Crystal record: RbIn2BiI6 (R3)

RbIn2BiI6 was built from NaIn2BiI6 (R3) by replacing Na by Rb.

How was it computed?
Structure relaxed by HSE06 in our DFT code. Relaxed separately: r2SCAN (our DFT code) and the machine-learned potential PET-MAD-S 1.6.

Computing times, on virtual CPUs of a shared AMD EPYC server
Method | k-points | One run
HSE06 (our DFT code) | 3×3×3 | 92 s on 2 CPUs
r2SCAN (our DFT code) | 4×4×4 | 94 s on 1 CPU
TPSS (VASP) | 4×4×4 | not given
HISS (our DFT code) | 2×2×2 | 51 s on 2 CPUs
PET-MAD-S 1.6 | n/a | under 1 s on 1 CPU
One run is the wall time to compute the 10-atom cell from scratch, at fixed geometry with those k-points, plus any analysis of its bands, orbitals and charges, which differs between methods. Semilocal runs correct the energies, forces and stresses of HSE06 (our DFT code) and HISS (our DFT code) for a coarse k-mesh, and a single run's time leaves them out.

Spin-orbit coupling is left out of the properties listed below, though the crystal holds Bi and I. The formation energy's elemental references include the I2 molecule.

Where are the atoms?
The crystal is trigonal (R3). Its primitive cell in POSCAR format:
RbIn2BiI6
1.0
4.3538 2.5137 7.6458
-4.3538 2.5137 7.6458
0 -5.0274 7.6458
Rb In I Bi
1 2 6 1
Direct
0.9978 0.9978 0.9978
0.7016 0.7016 0.7016
0.1902 0.1902 0.1902
0.1504 0.4157 0.7409
0.4157 0.7409 0.1504
0.7409 0.1504 0.4157
0.5786 0.3233 0.8806
0.3233 0.8806 0.5786
0.8806 0.5786 0.3233
0.5093 0.5093 0.5093

What does the calculation predict?
Band gap (eV): HSE06 gives 2.49, r2SCAN gives 1.87
Formation energy (eV/atom): HSE06 gives −0.805, r2SCAN gives −0.881, PET-MAD-S 1.6 gives −0.884
Volume per atom (Å³): HSE06 gives 50.21, r2SCAN gives 48.99, PET-MAD-S 1.6 gives 48.05
Bulk modulus (GPa): PET-MAD-S 1.6 gives 10

In HSE06 the gap is indirect.

What is known of its stability?
At 0 K, HSE06 finds no imaginary vibration at the zone centre, though PBEsol in our DFT code finds almost no stiffness against one strain.